Magnetic moments of SbCrNbO6 (P321)

The starting structure is that of MnSb2O6 (P321), with Mn replaced by Cr, and the Sb on one of its sites replaced by Nb.

VASP relaxed the atoms and the lattice in PBE+U, with PBE PAW potentials (O, Cr_pv, Nb_pv, Sb), a 520 eV cutoff, Gaussian smearing of 0.05 eV, U = 3.7 eV on Cr d and 3×3×5 k-points along the computed cell's own vectors. r2SCAN was run once at that geometry, with no U, from the same starting spins. Its potential for Cr has the 3p shell in the core. The spins are collinear and spin–orbit coupling is left out, so no moment has an orbital part. An atom's moment is the part within a sphere round it, so the atoms' moments needn't add up to the cell's. In a test, such moments on V to Ni lay typically 0.2 to 0.4 μB from measured ordered moments. In a test, a search of spin orders like the one below ended with antiparallel spins for three in four known antiferromagnets, and with parallel ones for seven in eight ferromagnets.

Computing times, on virtual CPUs of a shared Intel Xeon server
Method | k-points | Work | Runs | Total CPU time
PBE+U (VASP) | 3×3×5 | 1 cell of 27 atoms, relaxed | 4 | 2.5 h
r2SCAN (VASP) | 3×3×5 | 1 cell of 27 atoms, fixed geometry | 1 | 48 min
A total includes any relaxation, mostly from another method's geometry, and further runs for band edges, spin states, other properties or references, whose cells and meshes can differ.

The PBE+U formation energy is against the pure elements, each relaxed by the same method but with no U on Cr. It includes the fitted corrections of Wang et al. (2021) that the Materials Project uses: −0.687 eV for each O and −1.999 eV for each Cr. In a test on known compounds, such values lay typically 0.05 eV per atom from measured enthalpies, and over 0.18 in one case of ten. It doesn't show whether the crystal is stable against other compounds.

The crystal is trigonal, P321 (No. 150), with a = 8.951 Å, c = 4.827 Å. These and the sites are of the conventional cell, and the computed one has 27 atoms.

Element | Site | Position | Spin moment in PBE+U (μB) | Spin moment in r2SCAN (μB)
O | 6g | 0.2139, 0.4505, 0.2965 | 0.00 | −0.01
O | 6g | 0.5342, 0.1117, 0.2617 | −0.01 | −0.01
O | 6g | 0.2153, 0.1119, 0.2300 | −0.01 | −0.01
Cr | 3e | 0, 0.6374, 0 | 3.71 | 3.61
Nb | 3f | 0, 0.3021, 1/2 | 0.13 | 0.22
Sb | 1a | 0, 0, 0 | 0.01 | 0.02
Sb | 2d | 2/3, 1/3, 0.4671 | 0.02 | 0.02

Net spin moment of the 27-atom cell: PBE+U gives 12.00 μB, r2SCAN gives 11.89 μB
Formation energy: PBE+U gives −2.335 eV/atom
Volume: PBE+U gives 12.41 Å³ per atom

In PBE+U the state given has parallel spins, and a gap at the computed k-points. Its spins started with sizes of 4 μB on Cr and 0.6 μB on Nb. The crystal was first relaxed from a start with parallel spins, and one other pattern of signs was then tried at that geometry. The first state is the one given. The other had antiparallel spins that don't cancel, with a net moment of 4.00 μB for this cell, and lay within 1 meV per atom of Cr of it, above or below. So small a difference leaves the true order open. The relaxation kept the symmetry of the atoms and their starting spins. Any distortions of under 0.02 Å were then averaged out.